Relaxed structures: TaNbN2

In TaNbN2, every N atom was replaced by C or P. Each began in the structure of TaNbN2, and the atoms and the lattice relaxed within its symmetry.

TaNbP2 (Pmm2), relaxed in PBE (VASP):
{"group": "Pmm2", "cell": {"a": 3.325, "b": 3.336, "c": 5.759}, "sites": [["Nb", "1b", 0, 0.5, 0.6673], ["P", "1a", 0, 0, 0.3334], ["P", "1c", 0.5, 0, 0.8333], ["Ta", "1d", 0.5, 0.5, 0.1661]]}

TaNbC2 (Pmm2), held on the lattice of TaNbN2, relaxed in PBE (VASP):
{"group": "Pmm2", "cell": {"a": 2.891, "b": 2.957, "c": 5.12}, "sites": [["C", "1a", 0, 0, 0.6681], ["C", "1b", 0, 0.5, 0.1654], ["Nb", "1c", 0.5, 0, 0.3331], ["Ta", "1d", 0.5, 0.5, 0.8334]]}
